Relaxed structures: Sc2MnS4

A uniaxial stress strained Sc2MnS4 along [001]. Positive strain is tensile. The atoms and the rest of the lattice relaxed, so that the only stress is the imposed one.

Sc2MnS4 (Fd-3m), spin-polarized, relaxed in PBE (Quantum ESPRESSO):
{"group": "Fd-3m", "origin": 2, "cell": {"a": 10.602}, "sites": [["Mn", "8a", 0.125, 0.125, 0.125], ["S", "32e", 0.006, 0.006, 0.744], ["Sc", "16d", 0, 0, 0.5]]}

Sc2MnS4 (Fd-3m), -1.6% uniaxial strain along [001], spin-polarized, relaxed in PBE (Quantum ESPRESSO):
{"group": "I4_1/amd", "origin": 2, "cell": {"a": 7.541, "c": 10.433}, "sites": [["Mn", "4b", 0, 0.25, 0.375], ["S", "16h", 0, 0.0144, 0.7533], ["Sc", "8c", 0, 0, 0]]}

Sc2MnS4 (Fd-3m), -0.8% uniaxial strain along [001], spin-polarized, relaxed in PBE (Quantum ESPRESSO):
{"group": "I4_1/amd", "origin": 2, "cell": {"a": 7.522, "c": 10.518}, "sites": [["Mn", "4b", 0, 0.25, 0.375], ["S", "16h", 0, 0.0133, 0.7546], ["Sc", "8c", 0, 0, 0]]}

Sc2MnS4 (Fd-3m), +0.8% uniaxial strain along [001], spin-polarized, relaxed in PBE (Quantum ESPRESSO):
{"group": "I4_1/amd", "origin": 2, "cell": {"a": 7.475, "c": 10.688}, "sites": [["Mn", "4b", 0, 0.25, 0.375], ["S", "16h", 0, 0.0108, 0.7573], ["Sc", "8c", 0, 0, 0]]}

Sc2MnS4 (Fd-3m), +1.6% uniaxial strain along [001], spin-polarized, relaxed in PBE (Quantum ESPRESSO):
{"group": "I4_1/amd", "origin": 2, "cell": {"a": 7.453, "c": 10.773}, "sites": [["Mn", "4b", 0, 0.25, 0.375], ["S", "16h", 0, 0.0096, 0.7585], ["Sc", "8c", 0, 0, 0]]}

Sc2MnS4 (Fd-3m), +1.6% uniaxial strain along [001], other dimensions held, spin-polarized, relaxed in PBE (Quantum ESPRESSO):
{"group": "I4_1/amd", "origin": 2, "cell": {"a": 7.498, "c": 10.773}, "sites": [["Mn", "4b", 0, 0.25, 0.375], ["S", "16h", 0, 0.0107, 0.758], ["Sc", "8c", 0, 0, 0]]}
